Magnetic moments of RbCaCr4As4 (P4/mmm)

The starting structure is that of RbCaFe4As4 (P4/mmm), with Fe replaced by Cr.

VASP relaxed the atoms and the lattice in PBE, with PBE PAW potentials (Ca_pv, Cr_pv, As, Rb_sv), a 520 eV cutoff, Gaussian smearing of 0.1 eV and 7×7×2 k-points along the computed cell's own vectors. The spins are collinear and spin–orbit coupling is left out, so no moment has an orbital part. An atom's moment is the part within a sphere round it, so the atoms' moments needn't add up to the cell's. In a test, such moments on V to Ni lay typically 0.2 to 0.4 μB from measured ordered moments. In a test, a search of spin orders like the one below ended with antiparallel spins for three in four known antiferromagnets, and with parallel ones for seven in eight ferromagnets.

Computing times, on virtual CPUs of a shared Intel Xeon server
Method | k-points | Work | Runs | Total CPU time
PBE (VASP) | 7×7×2 | 1 cell of 10 atoms, relaxed | 5 | 77 min
A total includes any relaxation, mostly from another method's geometry, and further runs for band edges, spin states, other properties or references, whose cells and meshes can differ.

The PBE formation energy is against the pure elements, each relaxed by the same method, and has no fitted corrections. In a test on known compounds, such values lay typically 0.05 eV per atom from measured enthalpies, and over 0.18 in one case of ten. It doesn't show whether the crystal is stable against other compounds.

The crystal is tetragonal, P4/mmm (No. 123), with a = 4.107 Å, c = 12.883 Å. These and the sites are of the conventional cell, and the computed one has 10 atoms.

Element | Site | Position | Spin moment in PBE (μB)
Ca | 1a | 0, 0, 0 | 0.01
Cr | 4i | 0, 1/2, 0.2235 | 2.42
As | 2g | 0, 0, 0.3267 | −0.11
As | 2h | 1/2, 1/2, 0.1220 | −0.08
Rb | 1d | 1/2, 1/2, 1/2 | 0.00

Property | Method and value
Net spin moment of the 10-atom cell | PBE gives 9.94 μB
Formation energy | PBE gives −0.320 eV/atom
Volume | PBE gives 21.74 Å³ per atom

In PBE the state given has parallel spins, and no gap or one of under 0.1 eV. Its spins started with sizes of 3 μB on Cr. The crystal was first relaxed from a start with parallel spins, and two other patterns of signs were then tried at that geometry. The first state is the one given. The nearest other had antiparallel spins that cancel, and lay within 1 meV per atom of Cr of it, above or below. So small a difference leaves the true order open. The relaxation kept the symmetry of the atoms and their starting spins. Any distortions of under 0.02 Å were then averaged out.